Relaxed structures: VMnGaC

In VMnGaC, every Mn atom was replaced by Cr or Fe. Each began in the structure of VMnGaC, and the atoms and the lattice relaxed within its symmetry.

VMnGaC (P63mc), spin-polarized, relaxed in LDA (GPAW):
{"group": "P6_3mc", "cell": {"a": 2.872, "c": 12.197}, "sites": [["C", "2a", 0, 0, 0.4081], ["Ga", "2b", "1/3", "2/3", 0.6699], ["Mn", "2b", "1/3", "2/3", 0.3331], ["V", "2b", "1/3", "2/3", 0.0003]]}

VMnGaC (P63mc), spin-polarized, relaxed in r2SCAN+rVV10 (VASP) (doubtful):
{"group": "P6_3mc", "cell": {"a": 2.924, "c": 12.592}, "sites": [["C", "2a", 0, 0, 0.4152], ["Ga", "2b", "1/3", "2/3", 0.6658], ["Mn", "2b", "1/3", "2/3", 0.329], ["V", "2b", "1/3", "2/3", 0.0013]]}

VCrGaC (P63mc), relaxed in LDA (GPAW):
{"group": "P6_3mc", "cell": {"a": 2.853, "c": 12.371}, "sites": [["C", "2a", 0, 0, 0.4116], ["Cr", "2b", "1/3", "2/3", 0.3298], ["Ga", "2b", "1/3", "2/3", 0.6687], ["V", "2b", "1/3", "2/3", 0.0013]]}

VCrGaC (P63mc), relaxed in r2SCAN+rVV10 (VASP):
{"group": "P6_3mc", "cell": {"a": 2.89, "c": 12.49}, "sites": [["C", "2a", 0, 0, 0.4118], ["Cr", "2b", "1/3", "2/3", 0.3292], ["Ga", "2b", "1/3", "2/3", 0.6687], ["V", "2b", "1/3", "2/3", 0.0016]]}

VFeGaC (P63mc), spin-polarized, relaxed in r2SCAN+rVV10 (VASP):
{"group": "P6_3mc", "cell": {"a": 2.921, "c": 12.183}, "sites": [["C", "2a", 0, 0, 0.4127], ["Fe", "2b", "1/3", "2/3", 0.3291], ["Ga", "2b", "1/3", "2/3", 0.6695], ["V", "2b", "1/3", "2/3", 0]]}
